TiPtSi2 (P21/m)

The starting structure is that of PtSi (Pnma), with 1/2 of the Pt replaced by Ti in one ordered arrangement.

Method
Quantum ESPRESSO relaxed the cell in PBEsol, with GBRV 1.5 ultrasoft PBEsol pseudopotentials, cutoffs of 45 Ry for the orbitals and 360 Ry for the density, and Gaussian smearing of 0.1 eV. A copy was also relaxed with the machine-learned potential PET-OMAD-S.

Computing times, on virtual CPUs of a shared server
Method | k-points | One run
PBEsol (Quantum ESPRESSO) | 6×10×7 | 4.8 min on 8 CPUs
PET-OMAD-S | n/a | under 1 s on 1 CPU
One run is the wall time to compute the 8-atom cell from scratch, at fixed geometry with those k-points, plus any analysis of its bands, orbitals and charges, which differs between methods.

The density of states is a broadened average over interpolated bands, and can be 20% or more from the value at the Fermi level itself.

Properties
Formation energy (eV/atom): PBEsol gives −0.637, PET-OMAD-S gives −0.637
Volume per atom (Å³): PBEsol gives 15.29, PET-OMAD-S gives 15.27
Bulk modulus (GPa): PET-OMAD-S gives 150
Density of states at E_F (states/eV per atom): PBEsol gives 0.32

It has no band gap in PBEsol, and the states at the Fermi level are mainly Ti d.

Stability
At 0 K, PET-OMAD-S finds no imaginary vibration in a supercell of 64 atoms.

Structure
data_TiPtSi2
_symmetry_space_group_name_H-M 'P21/m'
_symmetry_Int_Tables_number 11
_cell_length_a 5.549
_cell_length_b 3.699
_cell_length_c 5.959
_cell_angle_alpha 90
_cell_angle_beta 90.85
_cell_angle_gamma 90
loop_
_atom_site_label
_atom_site_fract_x
_atom_site_fract_y
_atom_site_fract_z
Si1 0.8573 0.25 0.2728
Si2 0.4177 0.75 0.1773
Ti1 0.2913 0.25 0.477
Pt1 0.1949 0.25 0.0033